Relaxed structures: RhPt3Al4

In RhPt3Al4, one Pt atom in 12 was replaced by Zn, Pd or Ir. All runs used one cell of 32 atoms, in which the atoms and the lattice relaxed.

RhPt3Al4 (R3), relaxed in HSE06:
{"group": "R3", "cell": {"a": 6.862, "c": 8.394}, "sites": [["Al", "3a", 0, 0, 0.3019], ["Al", "9b", 0.0459, 0.2726, 0.7678], ["Pt", "9b", 0.1021, 0.6992, 0.1992], ["Rh", "3a", 0, 0, 0.002]]}

RhPt3Al4 (R3), relaxed in HISS:
{"group": "R3", "cell": {"a": 6.84, "c": 8.368}, "sites": [["Al", "3a", 0, 0, 0.3017], ["Al", "9b", 0.0462, 0.2729, 0.7678], ["Pt", "9b", 0.1017, 0.6982, 0.199], ["Rh", "3a", 0, 0, 0.0027]]}

Zn substituting for Pt in RhPt3Al4 (R3), 1 in 12, relaxed in r2SCAN:
32
Lattice="0.0075 0.0082 -8.4162 0.0081 7.9269 2.7977 6.8827 3.9768 -2.8155" pbc="T T T"
Rh 6.867 3.993 -11.213
Al 5.795 5.318 -9.256
Pt 1.036 2.624 -7.273
Pt 5.225 3.735 -7.297
Pt 4.491 8.525 -7.3
Al 2.822 4.376 -6.478
Al 5.176 6.213 -6.501
Al 2.348 7.291 -6.469
Al 6.208 10.274 -6.503
Rh 3.443 2.015 -5.626
Al 3.465 9.924 -5.364
Al 0.039 3.974 -5.333
Al 6.833 3.999 -5.306
Pt 0.714 1.485 -4.481
Pt 4.455 4.589 -4.518
Pt 4.134 7.531 -4.519
Pt 1.721 5.802 -4.404
Al 2.336 3.34 -3.653
Al 6.263 6.334 -3.66
Al 1.759 8.258 -3.73
Al 5.792 9.28 -3.665
Rh 0.016 4.005 -2.786
Al 3.536 5.946 -2.579
Pt 1.729 1.751 -1.679
Pt 4.093 3.56 -1.696
Zn 1.069 6.529 -1.687
Pt 5.205 7.733 -1.681
Al 2.882 8.354 -0.853
Al 5.162 10.192 -0.868
Al 1.709 4.164 -0.825
Rh 3.373 5.974 -0.09
Pt 0.669 5.571 1.071

Zn substituting for Pt in RhPt3Al4 (R3), 1 in 12, relaxed in PBEsol:
32
Lattice="0.0058 0.0068 -8.3979 0.0055 7.9128 2.7929 6.8658 3.9663 -2.8073" pbc="T T T"
Al 5.777 5.305 -9.235
Pt 1.026 2.615 -7.257
Pt 5.21 3.731 -7.277
Pt 4.471 8.508 -7.28
Al 2.813 4.364 -6.464
Al 5.162 6.2 -6.485
Al 2.338 7.276 -6.454
Al 6.193 10.255 -6.483
Rh 3.434 2.009 -5.615
Al 0.034 3.966 -5.319
Al 6.821 3.985 -5.294
Al 3.451 9.903 -5.349
Pt 0.711 1.484 -4.472
Pt 4.44 4.576 -4.505
Pt 4.124 7.51 -4.507
Pt 1.718 5.789 -4.398
Al 6.247 6.318 -3.651
Al 1.75 8.238 -3.717
Al 5.775 9.261 -3.655
Al 2.329 3.332 -3.645
Rh 0.011 3.998 -2.782
Rh 6.844 3.973 -2.791
Al 3.522 5.934 -2.569
Pt 1.726 1.752 -1.674
Pt 4.086 3.549 -1.69
Zn 1.063 6.519 -1.682
Pt 5.192 7.72 -1.674
Al 2.869 8.335 -0.851
Al 5.147 10.172 -0.863
Al 1.703 4.16 -0.826
Rh 3.365 5.962 -0.086
Pt 0.668 5.554 1.072

Zn substituting for Pt in RhPt3Al4 (R3), 1 in 12, relaxed in HSE06:
32
Lattice="0.0072 0.0065 -8.3933 0.0078 7.9232 2.7917 6.8789 3.9737 -2.8067" pbc="T T T"
Al 5.784 5.311 -9.231
Pt 5.223 3.748 -7.269
Pt 4.471 8.514 -7.272
Pt 1.02 2.616 -7.25
Al 2.825 4.365 -6.461
Al 5.179 6.217 -6.483
Al 2.336 7.284 -6.454
Al 6.204 10.258 -6.487
Rh 3.441 2.014 -5.622
Al 0.038 3.972 -5.317
Al 6.825 3.997 -5.283
Al 3.466 9.917 -5.346
Pt 0.727 1.472 -4.463
Pt 4.438 4.58 -4.497
Pt 4.143 7.513 -4.502
Pt 1.722 5.813 -4.385
Al 1.766 8.263 -3.725
Al 5.776 9.272 -3.654
Al 2.325 3.336 -3.645
Al 6.264 6.324 -3.649
Rh 0.013 4.004 -2.788
Rh 6.855 3.98 -2.797
Al 3.541 5.942 -2.569
Pt 1.729 1.763 -1.668
Pt 4.101 3.547 -1.686
Zn 1.057 6.53 -1.678
Pt 5.206 7.742 -1.669
Al 2.89 8.348 -0.85
Al 5.163 10.194 -0.868
Al 1.711 4.164 -0.823
Rh 3.369 5.97 -0.102
Pt 0.679 5.555 1.073

Zn substituting for Pt in RhPt3Al4 (R3), 1 in 12, relaxed in HISS:
32
Lattice="0.0064 0.0055 -8.3663 0.0066 7.8979 2.7836 6.8539 3.9593 -2.7966" pbc="T T T"
Al 5.76 5.293 -9.201
Pt 1.012 2.603 -7.226
Pt 5.202 3.74 -7.242
Pt 4.448 8.485 -7.246
Al 5.162 6.197 -6.46
Al 6.181 10.221 -6.463
Al 2.815 4.347 -6.438
Al 2.325 7.259 -6.431
Rh 3.428 2.006 -5.609
Al 0.036 3.957 -5.3
Al 6.801 3.981 -5.264
Al 3.452 9.883 -5.326
Pt 4.419 4.561 -4.478
Pt 4.131 7.484 -4.484
Pt 0.727 1.465 -4.449
Pt 1.717 5.797 -4.369
Al 1.76 8.236 -3.711
Al 2.315 3.324 -3.633
Al 6.24 6.3 -3.635
Al 5.753 9.242 -3.642
Rh 0.011 3.992 -2.784
Rh 6.83 3.964 -2.791
Al 3.525 5.922 -2.558
Pt 1.722 1.762 -1.662
Pt 4.09 3.532 -1.678
Zn 1.048 6.51 -1.671
Pt 5.186 7.721 -1.661
Al 5.145 10.16 -0.863
Al 1.704 4.153 -0.821
Al 2.878 8.318 -0.847
Rh 3.356 5.951 -0.105
Pt 0.68 5.532 1.073

Pd substituting for Pt in RhPt3Al4 (R3), 1 in 12, relaxed in r2SCAN:
32
Lattice="0.0036 0.0016 -8.4084 0.0057 7.9287 2.8012 6.8783 3.9711 -2.8066" pbc="T T T"
Al 5.8 5.314 -9.252
Al 3.442 1.988 -8.149
Pt 1.037 2.599 -7.283
Pt 5.181 3.754 -7.287
Pt 4.479 8.541 -7.29
Al 2.817 4.343 -6.46
Al 5.163 6.213 -6.462
Al 2.355 7.297 -6.463
Al 6.249 10.278 -6.454
Rh 3.442 1.99 -5.613
Rh 6.879 7.934 -5.612
Al 0.013 3.97 -5.342
Al 6.872 3.969 -5.343
Pt 0.686 1.562 -4.479
Pt 4.47 4.579 -4.488
Pt 1.731 5.757 -4.469
Pt 4.12 7.531 -4.49
Al 6.252 6.319 -3.652
Al 1.728 8.208 -3.663
Al 5.806 9.287 -3.66
Al 2.348 3.34 -3.648
Rh 6.873 3.969 -2.808
Al 3.453 5.95 -2.548
Pt 1.728 1.777 -1.679
Pt 4.111 3.563 -1.68
Pd 1.039 6.559 -1.685
Pt 5.182 7.727 -1.684
Al 5.159 10.181 -0.851
Al 1.71 4.231 -0.85
Al 2.827 8.303 -0.848
Rh 3.438 5.952 -0.023
Pt 0.676 5.55 1.111

Pd substituting for Pt in RhPt3Al4 (R3), 1 in 12, relaxed in PBEsol:
32
Lattice="0.0029 0.0012 -8.389 0.0048 7.9135 2.7952 6.8632 3.9624 -2.7993" pbc="T T T"
Al 5.785 5.304 -9.232
Al 3.434 1.983 -8.128
Pt 1.029 2.592 -7.265
Pt 5.17 3.751 -7.268
Pt 4.463 8.523 -7.27
Al 2.81 4.332 -6.445
Al 5.151 6.201 -6.447
Al 2.348 7.282 -6.446
Al 6.237 10.257 -6.436
Rh 3.434 1.985 -5.602
Rh 6.863 7.917 -5.601
Al 0.011 3.961 -5.328
Al 6.858 3.959 -5.331
Pt 0.686 1.557 -4.468
Pt 4.455 4.569 -4.475
Pt 1.729 5.748 -4.458
Pt 4.114 7.512 -4.477
Al 1.722 8.191 -3.653
Al 5.793 9.269 -3.652
Al 2.342 3.332 -3.642
Al 6.238 6.305 -3.644
Rh 6.858 3.96 -2.804
Al 3.443 5.939 -2.539
Pt 1.726 1.777 -1.673
Pt 4.105 3.552 -1.674
Pd 1.031 6.546 -1.679
Pt 5.171 7.717 -1.678
Al 1.706 4.226 -0.849
Al 2.818 8.284 -0.848
Al 5.147 10.161 -0.849
Rh 3.43 5.94 -0.023
Pt 0.678 5.535 1.111

Pd substituting for Pt in RhPt3Al4 (R3), 1 in 12, relaxed in HSE06:
32
Lattice="0.005 0.0031 -8.3868 0.0061 7.9207 2.7927 6.8724 3.9687 -2.8011" pbc="T T T"
Al 5.788 5.311 -9.232
Al 3.44 1.987 -8.126
Pt 1.022 2.594 -7.261
Pt 5.179 3.767 -7.265
Pt 4.462 8.531 -7.267
Al 2.821 4.333 -6.45
Al 5.164 6.216 -6.449
Al 2.347 7.29 -6.449
Al 6.252 10.262 -6.439
Rh 3.439 1.989 -5.611
Rh 6.872 7.926 -5.61
Al 0.014 3.968 -5.325
Al 6.866 3.965 -5.331
Pt 0.697 1.553 -4.462
Pt 4.452 4.572 -4.472
Pt 1.736 5.766 -4.457
Pt 4.127 7.514 -4.474
Al 1.731 8.21 -3.658
Al 5.796 9.28 -3.656
Al 2.338 3.336 -3.643
Al 6.252 6.307 -3.648
Rh 6.866 3.965 -2.813
Al 3.453 5.945 -2.541
Pt 1.73 1.789 -1.671
Pt 4.117 3.55 -1.67
Pd 1.029 6.551 -1.679
Pt 5.182 7.737 -1.677
Al 2.831 8.29 -0.851
Al 5.157 10.18 -0.853
Al 1.71 4.237 -0.85
Rh 3.437 5.947 -0.036
Pt 0.685 5.534 1.115

Pd substituting for Pt in RhPt3Al4 (R3), 1 in 12, relaxed in HISS:
32
Lattice="0.0062 0.0041 -8.3609 0.006 7.8958 2.7831 6.851 3.957 -2.794" pbc="T T T"
Al 5.77 5.297 -9.204
Al 3.431 1.982 -8.1
Pt 1.014 2.585 -7.237
Pt 5.163 3.761 -7.242
Pt 4.444 8.504 -7.244
Al 2.814 4.319 -6.433
Al 5.151 6.198 -6.43
Al 2.338 7.268 -6.432
Al 6.234 10.229 -6.421
Rh 3.428 1.983 -5.6
Rh 6.85 7.901 -5.599
Al 0.015 3.957 -5.307
Al 6.845 3.953 -5.316
Pt 4.433 4.556 -4.458
Pt 4.119 7.487 -4.46
Pt 0.699 1.547 -4.448
Pt 1.733 5.754 -4.445
Al 2.328 3.328 -3.633
Al 6.233 6.287 -3.639
Al 1.728 8.187 -3.649
Al 5.777 9.253 -3.648
Al 3.444 5.927 -2.534
Pt 1.726 1.789 -1.666
Pt 4.108 3.537 -1.662
Pd 1.023 6.529 -1.674
Pt 5.167 7.719 -1.672
Al 2.824 8.264 -0.85
Al 5.142 10.15 -0.852
Al 1.706 4.225 -0.847
Rh 3.428 5.929 -0.042
Rh 6.851 11.848 -0.028
Pt 0.685 5.513 1.114

Ir substituting for Pt in RhPt3Al4 (R3), 1 in 12, relaxed in r2SCAN:
32
Lattice="-0.0048 -0.0046 -8.4116 -0.0034 7.9287 2.8082 6.8586 3.9577 -2.7978" pbc="T T T"
Al 5.773 5.308 -9.266
Rh 3.422 5.916 -8.41
Al 6.845 7.915 -8.15
Al 3.425 1.978 -8.143
Pt 1.029 2.584 -7.29
Pt 5.16 3.767 -7.3
Pt 4.456 8.534 -7.284
Al 2.801 4.313 -6.445
Al 5.128 6.209 -6.439
Al 2.347 7.299 -6.449
Al 6.239 10.278 -6.439
Pt 0.663 1.579 -4.466
Pt 4.461 4.57 -4.477
Pt 1.71 5.735 -4.486
Pt 4.094 7.524 -4.477
Al 2.354 3.325 -3.651
Al 6.229 6.307 -3.649
Al 1.688 8.177 -3.622
Al 5.772 9.275 -3.643
Rh 0.021 3.961 -2.82
Rh 3.423 9.902 -2.797
Al 3.392 5.946 -2.533
Pt 1.733 1.78 -1.672
Pt 4.109 3.554 -1.682
Ir 0.992 6.545 -1.666
Pt 5.152 7.714 -1.678
Al 1.708 4.245 -0.86
Al 2.782 8.265 -0.84
Al 5.139 10.166 -0.841
Rh 0.002 0.006 -0.016
Al 0.008 7.92 0.256
Pt 0.692 5.554 1.13

Ir substituting for Pt in RhPt3Al4 (R3), 1 in 12, relaxed in PBEsol:
32
Lattice="-0.0038 -0.004 -8.392 -0.0032 7.9134 2.8011 6.8462 3.9508 -2.7923" pbc="T T T"
Al 5.762 5.3 -9.246
Rh 3.417 5.907 -8.393
Al 3.42 1.975 -8.123
Al 6.834 7.901 -8.132
Pt 1.023 2.579 -7.273
Pt 5.154 3.765 -7.283
Pt 4.444 8.518 -7.267
Al 2.797 4.305 -6.432
Al 5.12 6.199 -6.427
Al 2.343 7.286 -6.434
Al 6.228 10.257 -6.427
Pt 0.665 1.573 -4.455
Pt 4.448 4.561 -4.465
Pt 1.709 5.729 -4.476
Pt 4.09 7.507 -4.465
Al 2.349 3.319 -3.644
Al 6.219 6.296 -3.643
Al 1.686 8.162 -3.615
Al 5.762 9.258 -3.638
Rh 0.021 3.954 -2.816
Rh 3.418 9.883 -2.795
Al 3.387 5.934 -2.526
Pt 1.731 1.781 -1.668
Pt 4.104 3.544 -1.677
Ir 0.989 6.533 -1.662
Pt 5.144 7.705 -1.674
Al 1.705 4.236 -0.858
Al 2.778 8.249 -0.84
Al 5.131 10.148 -0.841
Rh 0.002 0.006 -0.017
Al 0.007 7.905 0.258
Pt 0.693 5.54 1.128

Ir substituting for Pt in RhPt3Al4 (R3), 1 in 12, relaxed in HSE06:
32
Lattice="-0.0054 -0.0045 -8.3926 -0.0041 7.9179 2.8018 6.8493 3.9516 -2.791" pbc="T T T"
Al 5.756 5.299 -9.251
Al 3.419 1.973 -8.12
Al 6.833 7.905 -8.13
Pt 1.011 2.578 -7.268
Pt 5.16 3.78 -7.285
Pt 4.434 8.517 -7.263
Al 2.801 4.297 -6.433
Al 5.124 6.209 -6.424
Al 2.333 7.289 -6.435
Al 6.234 10.257 -6.425
Pt 4.44 4.56 -4.464
Pt 1.71 5.743 -4.471
Pt 4.1 7.503 -4.462
Pt 0.671 1.566 -4.443
Al 2.346 3.318 -3.643
Al 6.225 6.291 -3.641
Al 1.686 8.176 -3.616
Al 5.756 9.263 -3.636
Rh 0.031 3.96 -2.826
Rh 6.848 3.958 -2.818
Rh 3.417 9.888 -2.801
Al 3.389 5.935 -2.527
Pt 1.733 1.79 -1.659
Pt 4.111 3.534 -1.674
Ir 0.976 6.536 -1.658
Pt 5.15 7.716 -1.668
Al 1.706 4.247 -0.862
Al 2.785 8.247 -0.838
Al 5.133 10.158 -0.841
Rh 3.418 5.907 -0.013
Al 0.005 7.907 0.259
Pt 0.702 5.538 1.131

Ir substituting for Pt in RhPt3Al4 (R3), 1 in 12, relaxed in HISS:
32
Lattice="-0.0057 -0.0037 -8.3688 -0.0035 7.8892 2.793 6.8271 3.9381 -2.7832" pbc="T T T"
Al 5.734 5.281 -9.228
Al 3.408 1.966 -8.095
Al 6.81 7.878 -8.106
Pt 5.147 3.775 -7.266
Pt 1.001 2.569 -7.244
Pt 4.413 8.484 -7.241
Al 2.792 4.28 -6.415
Al 5.11 6.189 -6.406
Al 2.323 7.265 -6.416
Al 6.213 10.219 -6.409
Pt 4.419 4.543 -4.451
Pt 1.705 5.73 -4.455
Pt 0.674 1.555 -4.423
Pt 4.093 7.473 -4.448
Al 2.339 3.305 -3.633
Al 6.206 6.268 -3.63
Al 1.683 8.151 -3.608
Al 5.735 9.232 -3.627
Rh 0.039 3.949 -2.825
Rh 6.824 3.945 -2.815
Rh 3.407 9.853 -2.799
Al 3.38 5.914 -2.521
Pt 4.101 3.514 -1.669
Ir 0.965 6.512 -1.652
Pt 5.135 7.695 -1.662
Pt 1.729 1.788 -1.65
Al 1.7 4.233 -0.861
Al 2.779 8.218 -0.836
Al 5.117 10.124 -0.841
Rh 3.403 5.882 -0.023
Al 0.003 7.877 0.261
Pt 0.705 5.515 1.127
